CeHfO4 (P4/nmm)

CeHfO4 was derived from CeO2 (Fm-3m) by making a 2 + 2 superlattice of Ce and Hf (001) planes.

Method
Structure relaxed by PBEsol in the program GPAW. Relaxed separately: the machine-learned potential MACE-MPA-0+D3(BJ).

Computing times, on virtual CPUs of a shared server
Method | k-points | One run
PBEsol (GPAW) | 7×7×3 | 25 min on 2 CPUs
MACE-MPA-0+D3(BJ) | n/a | under 1 s on 1 CPU
One run is the wall time to compute the 12-atom cell from scratch, at fixed geometry with those k-points, plus any analysis of its bands, orbitals and charges, which differs between methods.

A machine-learned potential finds that this structure, once disturbed, distorts and gains at least 63 meV per atom.

Structure
The crystal is tetragonal (P4/nmm). Its primitive cell in extended XYZ format, in Å:
12
Lattice="3.6839 0 0 0 3.6839 0 0 0 10.5139" pbc="T T T"
O 1.842 0 1.314
O 1.842 0 6.571
O 0 1.842 3.795
O 0 1.842 9.348
O 0 1.842 1.314
O 0 1.842 6.571
O 1.842 0 3.795
O 1.842 0 9.348
Hf 0 0 0.067
Hf 1.842 1.842 2.561
Ce 0 0 5.188
Ce 1.842 1.842 7.954

Ce has 8 O at 2.30 to 2.31 Å; Hf has 8 O at 2.22 Å.

Properties
Property | PBEsol | MACE-MPA-0+D3(BJ)
Band gap (eV) | 1.90 | n/a
Formation energy (eV/atom) | −3.454 | −3.663
Volume per atom (Å³) | 11.89 | 12.01
Harmonic-mean hole mass (m_e) | 0.88 | n/a

In PBEsol the valence edge is mainly O p; the conduction edge is mainly Ce f.

Stability
At 0 K, MACE-MPA-0+D3(BJ) finds it unstable, with imaginary vibration at the zone centre (down to 51i cm⁻¹).